Relaxed structures: Co3Ga4

In Co3Ga4, one Co atom in 12 (11-fold site) was replaced by Fe, Ru or Ir. All runs used one cell of 28 atoms, in which the atoms and the lattice relaxed.

Co3Ga4 (R-3m), relaxed in PBEsol:
{"group": "R-3m", "cell": {"a": 3.998, "c": 19.221}, "sites": [["Co", "3a", 0, 0, 0], ["Co", "6c", 0, 0, 0.2551], ["Ga", "6c", 0, 0, 0.1296], ["Ga", "6c", 0, 0, 0.3818]]}

Co3Ga4 (R-3m), relaxed in HSE06:
{"group": "R-3m", "cell": {"a": 4.004, "c": 19.203}, "sites": [["Co", "3a", 0, 0, 0], ["Co", "6c", 0, 0, 0.2557], ["Ga", "6c", 0, 0, 0.1293], ["Ga", "6c", 0, 0, 0.3818]]}

Fe substituting for Co (11-fold site) in Co3Ga4 (R-3m), 1 in 12, spin-polarized, relaxed in PBEsol:
{"group": "R3m", "cell": {"a": 8.007, "c": 19.222}, "sites": [["Co", "3a", 0, 0, 0.0001], ["Co", "3a", 0, 0, 0.7454], ["Co", "9b", 0.0002, 0.5001, 0.7448], ["Co", "9b", 0.0004, 0.5002, 0.255], ["Co", "9b", 0.1668, 0.3335, 0.3332], ["Fe", "3a", 0, 0, 0.255], ["Ga", "3a", 0, 0, 0.1295], ["Ga", "3a", 0, 0, 0.3826], ["Ga", "3a", 0, 0, 0.6184], ["Ga", "3a", 0, 0, 0.8706], ["Ga", "9b", 0.0003, 0.5001, 0.3817], ["Ga", "9b", 0.0005, 0.5002, 0.1294], ["Ga", "9b", 0.0015, 0.5007, 0.6184], ["Ga", "9b", 0.1672, 0.3344, 0.2036]]}

Fe substituting for Co (11-fold site) in Co3Ga4 (R-3m), 1 in 12, spin-polarized, relaxed in r2SCAN (doubtful):
{"group": "R3m", "cell": {"a": 8.034, "c": 19.358}, "sites": [["Co", "3a", 0, 0, 0.7457], ["Co", "3a", 0, 0, 0.9997], ["Co", "9b", 0.0001, 0.5001, 0.7455], ["Co", "9b", 0.1668, 0.3337, 0.5881], ["Co", "9b", 0.1669, 0.3338, 0.333], ["Fe", "3a", 0, 0, 0.2515], ["Ga", "3a", 0, 0, 0.1269], ["Ga", "3a", 0, 0, 0.382], ["Ga", "3a", 0, 0, 0.6194], ["Ga", "3a", 0, 0, 0.8707], ["Ga", "9b", 0.0006, 0.5003, 0.3814], ["Ga", "9b", 0.0031, 0.5015, 0.6207], ["Ga", "9b", 0.1669, 0.3337, 0.4625], ["Ga", "9b", 0.1708, 0.3415, 0.2035]]}

Ru substituting for Co (11-fold site) in Co3Ga4 (R-3m), 1 in 12, relaxed in PBEsol:
{"group": "R3m", "cell": {"a": 8.042, "c": 19.306}, "sites": [["Co", "3a", 0, 0, 0.7455], ["Co", "3a", 0, 0, 0.9997], ["Co", "9b", 0.0005, 0.5003, 0.7446], ["Co", "9b", 0.0012, 0.5006, 0.2549], ["Co", "9b", 0.1679, 0.3357, 0.3341], ["Ga", "3a", 0, 0, 0.1263], ["Ga", "3a", 0, 0, 0.3852], ["Ga", "3a", 0, 0, 0.619], ["Ga", "3a", 0, 0, 0.8702], ["Ga", "9b", 0.0009, 0.5005, 0.3815], ["Ga", "9b", 0.0077, 0.5038, 0.6191], ["Ga", "9b", 0.1672, 0.3345, 0.4627], ["Ga", "9b", 0.1711, 0.3422, 0.2031], ["Ru", "3a", 0, 0, 0.2542]]}

Ru substituting for Co (11-fold site) in Co3Ga4 (R-3m), 1 in 12, relaxed in r2SCAN:
{"group": "R3m", "cell": {"a": 8.058, "c": 19.351}, "sites": [["Co", "3a", 0, 0, 0.7455], ["Co", "3a", 0, 0, 0.9995], ["Co", "9b", 0.0005, 0.5003, 0.7447], ["Co", "9b", 0.0009, 0.5004, 0.2549], ["Co", "9b", 0.1679, 0.3358, 0.3341], ["Ga", "3a", 0, 0, 0.1259], ["Ga", "3a", 0, 0, 0.3849], ["Ga", "3a", 0, 0, 0.6192], ["Ga", "3a", 0, 0, 0.8703], ["Ga", "9b", 0.0009, 0.5004, 0.3813], ["Ga", "9b", 0.0075, 0.5037, 0.6193], ["Ga", "9b", 0.1671, 0.3342, 0.4627], ["Ga", "9b", 0.1716, 0.3431, 0.2032], ["Ru", "3a", 0, 0, 0.2537]]}

Ru substituting for Co (11-fold site) in Co3Ga4 (R-3m), 1 in 12, relaxed in HSE06:
{"group": "R3m", "cell": {"a": 8.053, "c": 19.301}, "sites": [["Co", "3a", 0, 0, 0.7453], ["Co", "3a", 0, 0, 0.9993], ["Co", "9b", 0.0001, 0.5, 0.2555], ["Co", "9b", 0.0016, 0.5008, 0.7445], ["Co", "9b", 0.1676, 0.3352, 0.3344], ["Ga", "3a", 0, 0, 0.1247], ["Ga", "3a", 0, 0, 0.3845], ["Ga", "3a", 0, 0, 0.6193], ["Ga", "3a", 0, 0, 0.871], ["Ga", "9b", 0.0002, 0.5001, 0.1289], ["Ga", "9b", 0.0006, 0.5003, 0.3812], ["Ga", "9b", 0.0073, 0.5036, 0.6195], ["Ga", "9b", 0.1734, 0.3469, 0.2039], ["Ru", "3a", 0, 0, 0.2522]]}

Ir substituting for Co (11-fold site) in Co3Ga4 (R-3m), 1 in 12, relaxed in PBEsol:
{"group": "R3m", "cell": {"a": 8.045, "c": 19.342}, "sites": [["Co", "3a", 0, 0, 0.7452], ["Co", "3a", 0, 0, 0.9997], ["Co", "9b", 0.0003, 0.5002, 0.7445], ["Co", "9b", 0.0017, 0.5009, 0.255], ["Co", "9b", 0.1676, 0.3351, 0.3341], ["Ga", "3a", 0, 0, 0.1258], ["Ga", "3a", 0, 0, 0.3862], ["Ga", "3a", 0, 0, 0.6195], ["Ga", "3a", 0, 0, 0.87], ["Ga", "9b", 0.0009, 0.5004, 0.3815], ["Ga", "9b", 0.0093, 0.5047, 0.6192], ["Ga", "9b", 0.1679, 0.3358, 0.4628], ["Ga", "9b", 0.172, 0.344, 0.2027], ["Ir", "3a", 0, 0, 0.2541]]}

Ir substituting for Co (11-fold site) in Co3Ga4 (R-3m), 1 in 12, relaxed in r2SCAN:
{"group": "R3m", "cell": {"a": 8.061, "c": 19.383}, "sites": [["Co", "3a", 0, 0, 0.7452], ["Co", "3a", 0, 0, 0.9997], ["Co", "9b", 0.0002, 0.5001, 0.7445], ["Co", "9b", 0.0015, 0.5008, 0.255], ["Co", "9b", 0.1677, 0.3354, 0.3342], ["Ga", "3a", 0, 0, 0.1257], ["Ga", "3a", 0, 0, 0.3859], ["Ga", "3a", 0, 0, 0.6195], ["Ga", "3a", 0, 0, 0.8701], ["Ga", "9b", 0.0008, 0.5004, 0.3815], ["Ga", "9b", 0.0092, 0.5046, 0.6193], ["Ga", "9b", 0.1678, 0.3356, 0.4628], ["Ga", "9b", 0.1721, 0.3442, 0.2027], ["Ir", "3a", 0, 0, 0.2539]]}

Ir substituting for Co (11-fold site) in Co3Ga4 (R-3m), 1 in 12, relaxed in HSE06:
{"group": "R3m", "cell": {"a": 8.059, "c": 19.32}, "sites": [["Co", "3a", 0, 0, 0.7444], ["Co", "3a", 0, 0, 0.9999], ["Co", "9b", 0.0005, 0.5002, 0.7438], ["Co", "9b", 0.0013, 0.5006, 0.2556], ["Co", "9b", 0.1677, 0.3354, 0.3341], ["Ga", "3a", 0, 0, 0.1257], ["Ga", "3a", 0, 0, 0.387], ["Ga", "3a", 0, 0, 0.6192], ["Ga", "3a", 0, 0, 0.8704], ["Ga", "9b", 0.0007, 0.5003, 0.3816], ["Ga", "9b", 0.0101, 0.505, 0.619], ["Ga", "9b", 0.1679, 0.3359, 0.4624], ["Ga", "9b", 0.1723, 0.3445, 0.203], ["Ir", "3a", 0, 0, 0.2549]]}
